Relaxed structures: Mo2V2S3Te5

One point defect at a time was put into Mo2V2S3Te5: S vacancy (site 2 of 3); Te vacancy (site 5 of 5). The perfect cell has 36 atoms. Its lattice was held, and the atoms relaxed.

Mo2V2S3Te5 (P3m1), spin-polarized, relaxed in r2SCAN+rVV10:
{"group": "P3m1", "cell": {"a": 3.421, "c": 26.654}, "sites": [["Mo", "1c", "2/3", "1/3", 0.3882], ["Mo", "1c", "2/3", "1/3", 0.8756], ["S", "1b", "1/3", "2/3", 0.4424], ["S", "1b", "1/3", "2/3", 0.9295], ["S", "1c", "2/3", "1/3", 0.685], ["Te", "1b", "1/3", "2/3", 0.3181], ["Te", "1b", "1/3", "2/3", 0.8054], ["Te", "1c", "2/3", "1/3", 0.051], ["Te", "1c", "2/3", "1/3", 0.1851], ["Te", "1c", "2/3", "1/3", 0.5658], ["V", "1b", "1/3", "2/3", 0.1181], ["V", "1b", "1/3", "2/3", 0.6357]]}

A neutral S vacancy (site 2 of 3) in Mo2V2S3Te5 (P3m1), 36-atom cell, spin-polarized, relaxed in r2SCAN+rVV10:
{"group": "P31m", "cell": {"a": 5.925, "c": 26.654}, "sites": [["Mo", "1a", 0, 0, 0.3837], ["Mo", "1a", 0, 0, 0.8759], ["Mo", "2b", "1/3", "2/3", 0.3839], ["Mo", "2b", "1/3", "2/3", 0.8752], ["S", "2b", "1/3", "2/3", 0.6904], ["S", "3c", 0, 0.6659, 0.9294], ["S", "3c", 0, 0.6676, 0.4379], ["Te", "1a", 0, 0, 0.0494], ["Te", "1a", 0, 0, 0.1833], ["Te", "1a", 0, 0, 0.6396], ["Te", "2b", "1/3", "2/3", 0.0494], ["Te", "2b", "1/3", "2/3", 0.1833], ["Te", "2b", "1/3", "2/3", 0.5558], ["Te", "3c", 0, 0.6664, 0.3138], ["Te", "3c", 0, 0.6685, 0.8054], ["V", "3c", 0, 0.5575, 0.6329], ["V", "3c", 0, 0.6667, 0.1163]]}

A neutral S vacancy (site 2 of 3) in Mo2V2S3Te5 (P3m1), 36-atom cell, spin-polarized, relaxed in rVV10:
{"group": "P31m", "cell": {"a": 5.997, "c": 26.673}, "sites": [["Mo", "1a", 0, 0, 0.3851], ["Mo", "1a", 0, 0, 0.8757], ["Mo", "2b", "1/3", "2/3", 0.3852], ["Mo", "2b", "1/3", "2/3", 0.8749], ["S", "2b", "1/3", "2/3", 0.6904], ["S", "3c", 0, 0.6659, 0.9297], ["S", "3c", 0, 0.6677, 0.4399], ["Te", "1a", 0, 0, 0.0481], ["Te", "1a", 0, 0, 0.1841], ["Te", "1a", 0, 0, 0.6378], ["Te", "2b", "1/3", "2/3", 0.0481], ["Te", "2b", "1/3", "2/3", 0.1841], ["Te", "2b", "1/3", "2/3", 0.5553], ["Te", "3c", 0, 0.6665, 0.3137], ["Te", "3c", 0, 0.6687, 0.8037], ["V", "3c", 0, 0.5571, 0.6329], ["V", "3c", 0, 0.6667, 0.1161]]}

A neutral Te vacancy (site 5 of 5) in Mo2V2S3Te5 (P3m1), 36-atom cell, spin-polarized, relaxed in r2SCAN+rVV10:
{"group": "P31m", "cell": {"a": 5.925, "c": 26.654}, "sites": [["Mo", "1a", 0, 0, 0.388], ["Mo", "1a", 0, 0, 0.8785], ["Mo", "2b", "1/3", "2/3", 0.3882], ["Mo", "2b", "1/3", "2/3", 0.8779], ["S", "1a", 0, 0, 0.6426], ["S", "2b", "1/3", "2/3", 0.6913], ["S", "3c", 0, 0.666, 0.9322], ["S", "3c", 0, 0.6674, 0.4423], ["Te", "1a", 0, 0, 0.0527], ["Te", "1a", 0, 0, 0.1867], ["Te", "2b", "1/3", "2/3", 0.0527], ["Te", "2b", "1/3", "2/3", 0.1867], ["Te", "2b", "1/3", "2/3", 0.5615], ["Te", "3c", 0, 0.6664, 0.3181], ["Te", "3c", 0, 0.6682, 0.8081], ["V", "3c", 0, 0.6077, 0.6364], ["V", "3c", 0, 0.6667, 0.1197]]}

A neutral Te vacancy (site 5 of 5) in Mo2V2S3Te5 (P3m1), 36-atom cell, spin-polarized, relaxed in rVV10:
{"group": "P31m", "cell": {"a": 5.997, "c": 26.673}, "sites": [["Mo", "1a", 0, 0, 0.3904], ["Mo", "1a", 0, 0, 0.8783], ["Mo", "2b", "1/3", "2/3", 0.3905], ["Mo", "2b", "1/3", "2/3", 0.8777], ["S", "1a", 0, 0, 0.6295], ["S", "2b", "1/3", "2/3", 0.6887], ["S", "3c", 0, 0.666, 0.9326], ["S", "3c", 0, 0.6675, 0.4453], ["Te", "1a", 0, 0, 0.0522], ["Te", "1a", 0, 0, 0.1883], ["Te", "2b", "1/3", "2/3", 0.0522], ["Te", "2b", "1/3", "2/3", 0.1883], ["Te", "2b", "1/3", "2/3", 0.5619], ["Te", "3c", 0, 0.6665, 0.319], ["Te", "3c", 0, 0.6682, 0.8065], ["V", "3c", 0, 0.6125, 0.6356], ["V", "3c", 0, 0.6667, 0.1202]]}
